Relaxed structures: CdTe

In CdTe, every Cd atom was replaced by Zn or Hg. Each began in the structure of CdTe, and the atoms and the lattice relaxed within its symmetry.

CdTe (P63mc), relaxed in optB88-vdW (CP2K):
{"group": "P6_3mc", "cell": {"a": 4.684, "c": 7.7}, "sites": [["Cd", "2b", "1/3", "2/3", 0.9994], ["Te", "2b", "1/3", "2/3", 0.6256]]}

HgTe (P63mc), relaxed in r2SCAN+rVV10 (VASP):
{"group": "P6_3mc", "cell": {"a": 4.616, "c": 7.59}, "sites": [["Hg", "2b", "1/3", "2/3", 0.9993], ["Te", "2b", "1/3", "2/3", 0.6257]]}

HgTe (P63mc), relaxed in optB88-vdW (CP2K):
{"group": "P6_3mc", "cell": {"a": 4.728, "c": 7.782}, "sites": [["Hg", "2b", "1/3", "2/3", 0.9993], ["Te", "2b", "1/3", "2/3", 0.6257]]}

HgTe (P63mc), held on the lattice of CdTe, relaxed in optB88-vdW (CP2K):
{"group": "P6_3mc", "cell": {"a": 4.684, "c": 7.7}, "sites": [["Hg", "2b", "1/3", "2/3", 0.9993], ["Te", "2b", "1/3", "2/3", 0.6257]]}
